Relaxed structures: Cu2OSe

One point defect at a time was put into Cu2OSe: O interstitial; Se interstitial. The perfect cell has 32 atoms. Its lattice was held, and the atoms relaxed.

A neutral O interstitial in Cu2OSe (P-4m2), 32-atom cell, relaxed in PBE (VASP):
33
Lattice="0 5.8871 6.5047 6.5047 5.8871 0 0 5.8871 -6.5047" pbc="T T T"
Cu 0.037 4.722 -4.888
O 1.62 5.906 -4.899
Se 1.641 8.811 -4.883
O 4.879 11.706 -4.823
O 4.879 8.109 -3.43
Cu 1.658 7.047 -3.258
Cu 4.879 12.922 -3.274
O 4.879 11.761 -1.65
Se 1.572 2.926 -1.639
Cu 3.212 4.651 -1.586
O 1.654 5.894 -1.626
Se 1.68 8.813 -1.639
Cu 0.027 4.769 -1.501
Cu 3.225 10.656 -1.501
O 4.879 5.761 -1.413
Se 4.879 9.012 -1.109
Cu 4.879 12.99 -0.086
Cu 1.631 7.072 -0.012
Cu 1.622 12.959 -0.012
Cu 4.879 6.982 0.085
O 4.879 11.718 1.364
Cu 0.044 4.716 1.521
Cu 3.208 10.603 1.521
Se 4.879 14.79 1.515
Cu 3.215 4.722 1.616
O 1.632 5.906 1.606
Se 1.611 8.811 1.621
Se 4.879 8.857 1.569
Cu 1.594 7.047 3.247
Cu 4.879 11.979 3.243
Se 4.879 8.82 4.769
Cu 0.041 4.651 4.919
O 1.598 5.894 4.878

A neutral Se interstitial in Cu2OSe (P-4m2), 32-atom cell, relaxed in PBE (VASP):
33
Lattice="0 5.8871 6.5047 6.5047 5.8871 0 0 5.8871 -6.5047" pbc="T T T"
Cu 0.051 4.755 -4.98
Se 1.722 8.768 -4.851
O 4.923 11.78 -4.799
Cu 1.655 6.88 -3.252
Cu 3.786 8.267 -3.252
Cu 4.953 12.95 -3.252
Se 1.722 8.768 -1.654
O 4.923 11.78 -1.705
O 1.667 11.775 -1.601
Cu 3.237 4.639 -1.484
Cu 0.051 4.755 -1.525
O 1.654 5.859 -1.527
Cu 3.271 10.637 -1.518
Se 4.939 8.978 -1.304
O 4.883 5.772 -1.147
Cu 4.929 13.016 -0.157
Cu 1.669 7.083 0.018
Cu 1.669 12.97 -0.018
Cu 4.929 7.129 0.157
O 4.883 11.659 1.147
Se 4.939 14.865 1.304
Cu 0.095 4.687 1.491
Cu 3.271 4.75 1.518
Cu 3.237 10.527 1.484
O 1.654 11.746 1.527
O 1.667 5.888 1.601
Se 1.591 8.8 1.649
Se 4.939 8.853 1.727
Cu 1.562 7.014 3.252
Se 4.848 11.95 3.252
Se 4.939 8.853 4.778
Se 1.591 8.8 4.855
Cu 0.095 4.687 5.014
